Relaxed structures: KTlI2

In KTlI2, every K atom was replaced by Na, Ag or Cs. Each began in the structure of KTlI2, and the atoms and the lattice relaxed within its symmetry.

AgTlI2 (P4/mmm), unstable to distortion according to a learned potential, relaxed in PBE (VASP):
{"group": "P4/mmm", "cell": {"a": 4.009, "c": 8.292}, "sites": [["Ag", "1b", 0, 0, 0.5], ["I", "2h", 0.5, 0.5, 0.2729], ["Tl", "1a", 0, 0, 0]]}

AgTlI2 (P4/mmm), held on the lattice of KTlI2, relaxed in PBE (VASP):
{"group": "P4/mmm", "cell": {"a": 4.319, "c": 8.608}, "sites": [["Ag", "1b", 0, 0, 0.5], ["I", "2h", 0.5, 0.5, 0.2714], ["Tl", "1a", 0, 0, 0]]}
